Relaxed structures: La8PtPd5

One point defect at a time was put into La8PtPd5: Pd vacancy (site 1 of 2); La vacancy (next to 3 Pd); La vacancy (next to 2 Pd and 1 Pt). The perfect cell has 28 atoms. Its lattice was held, and the atoms relaxed.

A neutral Pd vacancy (site 1 of 2) in La8PtPd5 (I-4), 28-atom cell, relaxed in r2SCAN:
{"group": "P-4", "cell": {"a": 9.183, "c": 9.2}, "sites": [["La", "4h", 0.0506, 0.6913, 0.0604], ["La", "4h", 0.0631, 0.798, 0.6696], ["La", "4h", 0.1912, 0.45, 0.4293], ["La", "4h", 0.301, 0.4397, 0.8188], ["Pd", "1d", 0.5, 0.5, 0.5], ["Pd", "4h", 0.1167, 0.7543, 0.3609], ["Pd", "4h", 0.2498, 0.3709, 0.1256], ["Pt", "2g", 0, 0.5, 0.7454]]}

A neutral Pd vacancy (site 1 of 2) in La8PtPd5 (I-4), 28-atom cell, relaxed in PBEsol:
{"group": "P-4", "cell": {"a": 9.027, "c": 9.041}, "sites": [["La", "4h", 0.0533, 0.691, 0.0578], ["La", "4h", 0.0654, 0.8013, 0.6719], ["La", "4h", 0.1894, 0.4472, 0.4319], ["La", "4h", 0.3044, 0.4378, 0.8167], ["Pd", "1d", 0.5, 0.5, 0.5], ["Pd", "4h", 0.1184, 0.754, 0.3617], ["Pd", "4h", 0.2492, 0.3727, 0.1256], ["Pt", "2g", 0, 0.5, 0.7461]]}

A neutral La vacancy (next to 3 Pd) in La8PtPd5 (I-4), 28-atom cell, relaxed in r2SCAN:
27
Lattice="-9.1826 0 0 0 -9.1826 0 0 0 9.2" pbc="T T T"
Pd -8.601 -1.051 0.629
La -0.191 -4.097 0.702
Pd -6.645 -5.618 0.937
La -5.795 -2.583 0.98
Pd -2.898 -2.91 1.596
La -3.773 -6.258 1.824
Pt -4.442 -0.059 2.145
La -7.27 -8.529 2.88
Pd -8.113 -2.305 3.192
La -1.581 -0.409 3.211
Pd -0.95 -6.718 3.435
La -7.389 -5.064 3.781
La -1.679 -3.971 4.177
La -5.017 -2.022 4.511
Pd -4.524 -4.881 4.705
La -4.134 -7.73 5.432
Pd -7.027 -7.963 5.831
Pd -2.4 -1.261 5.96
La -0.591 -7.067 6.452
La -8.461 -1.621 6.473
Pt -0.212 -4.281 6.876
La -6.538 -5.042 7.255
Pd -5.156 -1.748 7.405
La -3.161 -4.038 7.568
Pd -3.522 -6.891 8.152
La -6.268 -8.438 8.647
La -2.52 -0.487 8.852

A neutral La vacancy (next to 3 Pd) in La8PtPd5 (I-4), 28-atom cell, relaxed in PBEsol:
27
Lattice="-9.0273 0 0 0 -9.0273 0 0 0 9.0412" pbc="T T T"
Pd -8.482 -1.05 0.617
La -0.221 -4.096 0.722
Pd -6.469 -5.508 0.88
La -5.79 -2.513 0.859
Pd -2.922 -2.828 1.636
La -3.671 -6.132 1.845
Pt -4.358 -0.08 2.084
La -7.152 -8.353 2.817
Pd -7.958 -2.273 3.149
La -1.516 -0.43 3.152
Pd -0.927 -6.608 3.378
La -7.25 -5.022 3.693
La -1.596 -3.883 4.151
La -4.931 -2.064 4.337
Pd -4.401 -4.872 4.649
La -4.043 -7.709 5.356
Pd -6.92 -7.806 5.733
Pd -2.335 -1.296 5.865
La -0.626 -6.947 6.379
La -8.262 -1.546 6.376
Pt -0.273 -4.163 6.813
La -6.454 -4.955 7.046
Pd -5.026 -1.537 7.177
La -3.195 -3.957 7.458
Pd -3.468 -6.778 8.044
La -6.155 -8.219 8.545
La -2.446 -0.501 8.714

A neutral La vacancy (next to 2 Pd and 1 Pt) in La8PtPd5 (I-4), 28-atom cell, relaxed in r2SCAN:
27
Lattice="-9.1826 0 0 0 -9.1826 0 0 0 9.2" pbc="T T T"
Pd -9.122 -0.377 0.303
La -8.817 -3.318 0.771
Pd -7.105 -5.912 1.184
Pd -2.453 -3.29 1.281
La -3.893 -6.263 1.71
La -5.231 -2.667 1.76
Pt -4.584 -9.048 2.382
Pd -0.574 -6.341 2.371
La -1.807 -0.414 2.912
La -7.394 -8.566 3.042
Pd -8.138 -2.236 3.546
La -7.403 -5.112 4.128
La -1.698 -4.146 4.075
Pd -4.528 -4.642 4.692
La -5.177 -1.791 5.262
La -4.052 -7.488 5.36
Pd -2.37 -1.303 5.745
Pd -6.968 -7.893 5.96
La -8.735 -1.521 6.452
Pt -9.172 -4.401 6.912
La -6.359 -5.082 7.625
La -2.812 -4.039 7.577
Pd -3.569 -6.894 8.127
Pd -5.686 -2.282 8.099
La -0.427 -6.87 8.513
La -2.842 -0.585 8.603
La -6.272 -8.674 8.72

A neutral La vacancy (next to 2 Pd and 1 Pt) in La8PtPd5 (I-4), 28-atom cell, relaxed in PBEsol:
27
Lattice="-9.0273 0 0 0 -9.0273 0 0 0 9.0412" pbc="T T T"
Pd -8.934 -0.403 0.338
La -8.669 -3.33 0.734
Pd -6.973 -5.833 1.148
Pd -2.425 -3.247 1.277
La -3.801 -6.14 1.7
La -5.198 -2.64 1.769
Pd -0.595 -6.204 2.268
Pt -4.501 -8.902 2.361
La -1.73 -0.412 2.864
La -7.288 -8.389 2.988
Pd -8.016 -2.188 3.46
La -1.677 -4.041 4.037
La -7.314 -5.035 4.065
Pd -4.471 -4.561 4.613
La -3.962 -7.381 5.247
La -5.098 -1.746 5.167
Pd -2.314 -1.244 5.66
Pd -6.877 -7.723 5.874
La -8.553 -1.465 6.35
Pt -9.006 -4.322 6.766
La -6.209 -5.011 7.468
La -2.779 -3.953 7.452
Pd -3.506 -6.782 7.987
Pd -5.612 -2.241 7.972
La -0.412 -6.803 8.258
La -2.803 -0.605 8.495
La -6.145 -8.506 8.6
